Relaxed structures: TiCo3

Films of TiCo3 with (100) faces were cut to different thicknesses. Each has the bulk's composition, and bare surfaces. The in-plane lattice was held at the bulk's, and all atoms relaxed.

The (100) surface of TiCo3 (I4/mmm), 3.6 Å film, spin-polarized, relaxed in PBEsol (GPAW):
8
Lattice="7.2052 0 0 0 3.5528 0 0 0 14.7766" pbc="T T F"
Ti 3.603 1.776 6.237
Co 1.527 0 6.713
Co 5.678 0 6.713
Co 0 1.776 7.014
Co 3.603 0 7.762
Co 2.076 1.776 8.064
Co 5.129 1.776 8.064
Ti 0 0 8.539

The (100) surface of TiCo3 (I4/mmm), 5.3 Å film, spin-polarized, relaxed in PBEsol (GPAW):
12
Lattice="7.2052 0 0 0 3.5528 0 0 0 16.5531" pbc="T T F"
Co 0 1.776 6.497
Ti 3.603 1.776 6.516
Co 1.738 0 6.609
Co 5.467 0 6.609
Ti 0 0 8.277
Co 3.603 0 8.277
Co 1.846 1.776 8.277
Co 5.359 1.776 8.277
Co 1.738 0 9.944
Co 5.467 0 9.944
Ti 3.603 1.776 10.037
Co 0 1.776 10.056

The (100) surface of TiCo3 (I4/mmm), 7.1 Å film, spin-polarized, relaxed in PBEsol (GPAW):
16
Lattice="7.2052 0 0 0 3.5528 0 0 0 18.3297" pbc="T T F"
Ti 3.603 1.776 6.493
Co 1.636 0 6.622
Co 5.569 0 6.622
Co 0 1.776 6.551
Co 3.603 0 8.089
Co 1.784 1.776 8.243
Co 5.421 1.776 8.243
Ti 0 0 8.456
Ti 3.603 1.776 9.873
Co 1.819 0 10.087
Co 5.386 0 10.087
Co 0 1.776 10.241
Co 1.966 1.776 11.708
Co 5.239 1.776 11.708
Ti 0 0 11.836
Co 3.603 0 11.779
